Relaxed structures: PdAu5

In PdAu5, every Pd atom was replaced by Mn, Fe, Cu or Ru. Each began in the structure of PdAu5, and the atoms and the lattice relaxed within its symmetry.

PdAu5 (Cmmm), relaxed in r2SCAN (our DFT code):
{"group": "Cmmm", "cell": {"a": 4.14, "b": 12.2, "c": 4.052}, "sites": [["Au", "2c", 0, 0.5, 0.5], ["Au", "4i", 0, 0.3349, 0], ["Au", "4j", 0, 0.1646, 0.5], ["Pd", "2a", 0, 0, 0]]}

PdAu5 (Cmmm), relaxed in PBEsol (our DFT code):
{"group": "Cmmm", "cell": {"a": 4.086, "b": 12.066, "c": 4.027}, "sites": [["Au", "2c", 0, 0.5, 0.5], ["Au", "4i", 0, 0.3349, 0], ["Au", "4j", 0, 0.1648, 0.5], ["Pd", "2a", 0, 0, 0]]}

PdAu5 (Cmmm), relaxed in vdW-DF3-opt2 (Quantum ESPRESSO):
{"group": "Cmmm", "cell": {"a": 4.133, "b": 12.174, "c": 4.055}, "sites": [["Au", "2c", 0, 0.5, 0.5], ["Au", "4i", 0, 0.3348, 0], ["Au", "4j", 0, 0.1648, 0.5], ["Pd", "2a", 0, 0, 0]]}

PdAu5 (Cmmm), relaxed in r2SCAN+rVV10 (our DFT code):
{"group": "Cmmm", "cell": {"a": 4.112, "b": 12.13, "c": 4.033}, "sites": [["Au", "2c", 0, 0.5, 0.5], ["Au", "4i", 0, 0.3349, 0], ["Au", "4j", 0, 0.1647, 0.5], ["Pd", "2a", 0, 0, 0]]}

PdAu5 (Cmmm), relaxed in HSE06 (our DFT code):
{"group": "Cmmm", "cell": {"a": 4.097, "b": 12.402, "c": 4.038}, "sites": [["Au", "2c", 0, 0.5, 0.5], ["Au", "4i", 0, 0.335, 0], ["Au", "4j", 0, 0.1646, 0.5], ["Pd", "2a", 0, 0, 0]]}

MnAu5 (Cmmm), spin-polarized, relaxed in r2SCAN+rVV10 (our DFT code):
{"group": "Cmmm", "cell": {"a": 4.074, "b": 12.306, "c": 4.048}, "sites": [["Au", "2c", 0, 0.5, 0.5], ["Au", "4i", 0, 0.338, 0], ["Au", "4j", 0, 0.1637, 0.5], ["Mn", "2a", 0, 0, 0]]}

FeAu5 (Cmmm), spin-polarized, relaxed in r2SCAN+rVV10 (our DFT code):
{"group": "Cmmm", "cell": {"a": 4.09, "b": 12.357, "c": 3.943}, "sites": [["Au", "2c", 0, 0.5, 0.5], ["Au", "4i", 0, 0.3369, 0], ["Au", "4j", 0, 0.1612, 0.5], ["Fe", "2a", 0, 0, 0]]}

FeAu5 (Cmmm), spin-polarized, relaxed in HSE06 (our DFT code):
{"group": "Cmmm", "cell": {"a": 4.112, "b": 12.469, "c": 4.01}, "sites": [["Au", "2c", 0, 0.5, 0.5], ["Au", "4i", 0, 0.3372, 0], ["Au", "4j", 0, 0.1634, 0.5], ["Fe", "2a", 0, 0, 0]]}

CuAu5 (Cmmm), relaxed in vdW-DF3-opt2 (Quantum ESPRESSO):
{"group": "Cmmm", "cell": {"a": 4.004, "b": 12.074, "c": 4.113}, "sites": [["Au", "2c", 0, 0.5, 0.5], ["Au", "4i", 0, 0.3394, 0], ["Au", "4j", 0, 0.1637, 0.5], ["Cu", "2a", 0, 0, 0]]}

CuAu5 (Cmmm), relaxed in r2SCAN+rVV10 (our DFT code):
{"group": "Cmmm", "cell": {"a": 3.982, "b": 12.024, "c": 4.094}, "sites": [["Au", "2c", 0, 0.5, 0.5], ["Au", "4i", 0, 0.3397, 0], ["Au", "4j", 0, 0.1635, 0.5], ["Cu", "2a", 0, 0, 0]]}

CuAu5 (Cmmm), relaxed in HSE06 (our DFT code):
{"group": "Cmmm", "cell": {"a": 4.067, "b": 11.907, "c": 4.145}, "sites": [["Au", "2c", 0, 0.5, 0.5], ["Au", "4i", 0, 0.3386, 0], ["Au", "4j", 0, 0.1638, 0.5], ["Cu", "2a", 0, 0, 0]]}

RuAu5 (Cmmm), spin-polarized, relaxed in PBEsol (our DFT code):
{"group": "Cmmm", "cell": {"a": 4.127, "b": 11.685, "c": 4.083}, "sites": [["Au", "2c", 0, 0.5, 0.5], ["Au", "4i", 0, 0.3349, 0], ["Au", "4j", 0, 0.1632, 0.5], ["Ru", "2a", 0, 0, 0]]}

RuAu5 (Cmmm), spin-polarized, relaxed in r2SCAN+rVV10 (our DFT code):
{"group": "Cmmm", "cell": {"a": 4.196, "b": 11.774, "c": 4.095}, "sites": [["Au", "2c", 0, 0.5, 0.5], ["Au", "4i", 0, 0.3353, 0], ["Au", "4j", 0, 0.1639, 0.5], ["Ru", "2a", 0, 0, 0]]}

FeAu5 (Cmmm), held on the lattice of PdAu5, spin-polarized, relaxed in r2SCAN (our DFT code):
{"group": "Cmmm", "cell": {"a": 4.14, "b": 12.199, "c": 4.053}, "sites": [["Au", "2c", 0, 0.5, 0.5], ["Au", "4i", 0, 0.3376, 0], ["Au", "4j", 0, 0.1616, 0.5], ["Fe", "2a", 0, 0, 0]]}

FeAu5 (Cmmm), held on the lattice of PdAu5, spin-polarized, relaxed in PBEsol (our DFT code):
{"group": "Cmmm", "cell": {"a": 4.086, "b": 12.067, "c": 4.027}, "sites": [["Au", "2c", 0, 0.5, 0.5], ["Au", "4i", 0, 0.3378, 0], ["Au", "4j", 0, 0.162, 0.5], ["Fe", "2a", 0, 0, 0]]}

FeAu5 (Cmmm), held on the lattice of PdAu5, spin-polarized, relaxed in r2SCAN+rVV10 (our DFT code):
{"group": "Cmmm", "cell": {"a": 4.112, "b": 12.13, "c": 4.033}, "sites": [["Au", "2c", 0, 0.5, 0.5], ["Au", "4i", 0, 0.3375, 0], ["Au", "4j", 0, 0.1618, 0.5], ["Fe", "2a", 0, 0, 0]]}

FeAu5 (Cmmm), held on the lattice of PdAu5, spin-polarized, relaxed in HSE06 (our DFT code):
{"group": "Cmmm", "cell": {"a": 4.097, "b": 12.404, "c": 4.037}, "sites": [["Au", "2c", 0, 0.5, 0.5], ["Au", "4i", 0, 0.3375, 0], ["Au", "4j", 0, 0.1637, 0.5], ["Fe", "2a", 0, 0, 0]]}
